Relaxed structures: CdZn3Se4

In CdZn3Se4, one Cd atom in 4 was replaced by Cu, Ga or In. All runs used one cell of 32 atoms, in which the atoms and the lattice relaxed.

Cu substituting for Cd in CdZn3Se4 (Cm), 1 in 4, spin-polarized, relaxed in r2SCAN:
32
Lattice="0 8.0664 0 -3.2815 4.0332 6.2031 11.8499 4.0332 6.2186" pbc="T T T"
Zn -0.536 2.026 1.023
Zn -0.536 6.04 1.023
Se 1.662 2.021 2.163
Se 1.662 6.045 2.163
Zn 1.775 4.033 3.617
Zn 1.8 8.066 3.578
Cu -2.17 4.033 4.147
Cd 5.414 6.047 4.164
Cd -2.205 8.066 4.186
Cd 5.414 10.086 4.164
Se 3.911 4.033 4.826
Se 3.918 8.066 4.808
Se -0.033 4.033 5.277
Se 7.726 6.059 5.387
Se 0.121 8.066 5.37
Se 7.726 10.074 5.387
Zn 0.247 6.007 6.715
Zn 0.247 10.126 6.715
Zn 7.875 8.066 6.808
Zn 7.839 12.1 6.768
Zn 3.728 8.066 7.222
Zn 3.771 12.1 7.251
Se 2.472 6.039 7.783
Se 2.472 10.094 7.783
Se 10.054 12.1 7.82
Se 10.048 8.066 7.956
Se 5.936 8.066 8.371
Se 5.974 12.1 8.411
Zn 6.159 10.06 9.821
Zn 6.159 14.139 9.821
Se 8.305 9.931 11.001
Se 8.305 14.268 11.001

Cu substituting for Cd in CdZn3Se4 (Cm), 1 in 4, spin-polarized, relaxed in PBEsol:
32
Lattice="0 8.0152 0 -3.2577 4.0076 6.1645 11.7581 4.0076 6.1766" pbc="T T T"
Se 1.648 2.011 2.147
Se 1.648 6.004 2.147
Zn 1.778 8.015 3.548
Zn 1.757 4.008 3.594
Cu -2.152 4.008 4.117
Cd 5.371 6.009 4.136
Cd 5.371 10.021 4.136
Cd -2.198 8.015 4.159
Se 3.882 4.008 4.798
Se 3.886 8.015 4.777
Se -0.045 4.008 5.239
Se 7.666 6.022 5.349
Se 0.115 8.015 5.334
Se 7.666 10.009 5.349
Zn 0.241 5.965 6.67
Zn 0.241 10.065 6.67
Zn 7.778 12.023 6.722
Zn 7.816 8.015 6.765
Zn 11.219 6.032 7.186
Zn 3.701 8.015 7.181
Zn 11.219 9.998 7.186
Zn 3.747 12.023 7.211
Se 2.451 6 7.734
Se 2.451 10.031 7.734
Se 9.979 12.023 7.769
Se 9.966 8.015 7.919
Se 5.891 8.015 8.319
Se 5.932 12.023 8.359
Zn 6.118 9.997 9.761
Zn 6.118 14.049 9.761
Se 8.252 9.862 10.928
Se 8.252 14.183 10.928

Ga substituting for Cd in CdZn3Se4 (Cm), 1 in 4, relaxed in r2SCAN:
32
Lattice="0 8.1318 0 -3.3068 4.0659 6.2854 11.8343 4.0659 6.2444" pbc="T T T"
Zn -0.516 2.011 1.053
Zn -0.516 6.121 1.053
Se 1.668 2.03 2.209
Se 1.668 6.102 2.209
Zn 1.77 4.066 3.639
Zn 1.81 8.132 3.644
Cd 5.378 6.083 4.184
Cd -2.191 8.132 4.217
Cd 5.378 10.181 4.184
Se 3.881 4.066 4.888
Se 3.925 8.132 4.876
Se 0.003 4.066 5.394
Se 7.704 6.095 5.401
Se 0.114 8.132 5.443
Se 7.704 10.169 5.401
Zn 0.224 6.092 6.826
Zn 7.816 8.132 6.785
Zn 0.224 10.172 6.826
Zn 7.809 12.198 6.799
Zn 3.716 8.132 7.302
Zn 3.733 12.198 7.324
Se 2.455 6.094 7.878
Se 10.062 8.132 7.857
Se 2.455 10.17 7.878
Se 10.031 12.198 7.872
Se 5.94 8.132 8.443
Se 5.95 12.198 8.471
Zn 6.087 10.152 9.887
Zn 6.087 14.243 9.887
Ga 9.609 8.132 10.373
Se 8.232 10.091 11.138
Se 8.232 14.304 11.138

Ga substituting for Cd in CdZn3Se4 (Cm), 1 in 4, relaxed in PBEsol:
32
Lattice="0 8.0846 0 -3.2859 4.0423 6.2438 11.7552 4.0423 6.2008" pbc="T T T"
Zn -0.512 1.999 1.053
Zn -0.512 6.086 1.053
Se 1.66 2.017 2.194
Se 1.66 6.067 2.194
Zn 1.76 4.042 3.608
Zn 1.798 8.085 3.617
Cd 5.342 6.047 4.153
Cd -2.176 8.085 4.188
Cd 5.342 10.123 4.153
Se 3.903 8.085 4.84
Se 3.858 4.042 4.854
Se 0.006 4.042 5.355
Se 7.651 6.06 5.363
Se 0.113 8.085 5.404
Se 7.651 10.109 5.363
Zn 7.757 8.085 6.739
Zn 0.219 6.056 6.778
Zn 0.219 10.113 6.778
Zn 7.752 12.127 6.75
Zn 3.691 8.085 7.254
Zn 3.71 12.127 7.277
Se 2.438 6.058 7.824
Se 9.993 8.085 7.812
Se 2.438 10.111 7.824
Se 9.962 12.127 7.819
Se 5.899 8.085 8.387
Se 5.91 12.127 8.413
Zn 6.042 10.094 9.817
Zn 6.042 14.16 9.817
Ga 9.544 8.085 10.306
Se 8.175 10.037 11.064
Se 8.175 14.217 11.064

In substituting for Cd in CdZn3Se4 (Cm), 1 in 4, relaxed in r2SCAN:
32
Lattice="0 8.1615 0 -3.3207 4.0807 6.3054 11.9214 4.0807 6.2839" pbc="T T T"
Zn -0.511 2.008 1.055
Zn -0.511 6.154 1.055
Se 1.679 2.038 2.225
Se 1.679 6.123 2.225
Zn 1.822 4.081 3.659
Zn 1.827 8.161 3.668
Cd 5.412 6.112 4.212
Cd -2.183 8.161 4.233
Cd 5.412 10.211 4.212
Se 3.932 4.081 4.906
Se 3.949 8.161 4.904
Se 7.738 6.107 5.428
Se 7.738 10.216 5.428
Se 0.15 4.081 5.503
Se 0.122 8.161 5.474
Zn 7.849 8.161 6.785
Zn 7.866 12.242 6.839
Zn 0.263 6.135 6.889
Zn 0.263 10.187 6.889
Zn 3.773 8.161 7.343
Zn 3.749 12.242 7.343
Se 10.14 8.161 7.758
Se 2.502 6.127 7.927
Se 2.502 10.196 7.927
Se 10.106 12.242 7.915
Se 5.999 8.161 8.486
Se 5.975 12.242 8.489
Zn 6.097 10.206 9.919
Zn 6.097 14.278 9.919
In 9.731 8.161 10.416
Se 8.222 10.214 11.199
Se 8.222 14.27 11.199

In substituting for Cd in CdZn3Se4 (Cm), 1 in 4, relaxed in PBEsol:
32
Lattice="0 8.1128 0 -3.299 4.0564 6.2619 11.8405 4.0564 6.2391" pbc="T T T"
Zn -0.504 1.993 1.057
Zn -0.504 6.119 1.057
Se 1.673 2.024 2.208
Se 1.673 6.088 2.208
Zn 1.808 4.056 3.626
Zn 1.817 8.113 3.641
Cd 5.375 6.074 4.18
Cd -2.166 8.113 4.204
Cd 5.375 10.151 4.18
Se 3.906 4.056 4.869
Se 3.928 8.113 4.868
Se 7.684 6.071 5.39
Se 0.122 8.113 5.433
Se 7.684 10.154 5.39
Se 0.148 4.056 5.457
Zn 7.792 8.113 6.741
Zn 0.259 6.098 6.838
Zn 0.259 10.127 6.838
Zn 7.808 12.169 6.79
Zn 3.748 8.113 7.294
Zn 3.724 12.169 7.292
Se 10.072 8.113 7.707
Se 2.484 6.09 7.871
Se 2.484 10.135 7.871
Se 10.035 12.169 7.861
Se 5.958 8.113 8.43
Se 5.933 12.169 8.428
Zn 6.052 10.147 9.848
Zn 6.052 14.192 9.848
In 9.655 8.113 10.345
Se 8.163 10.16 11.124
Se 8.163 14.178 11.124
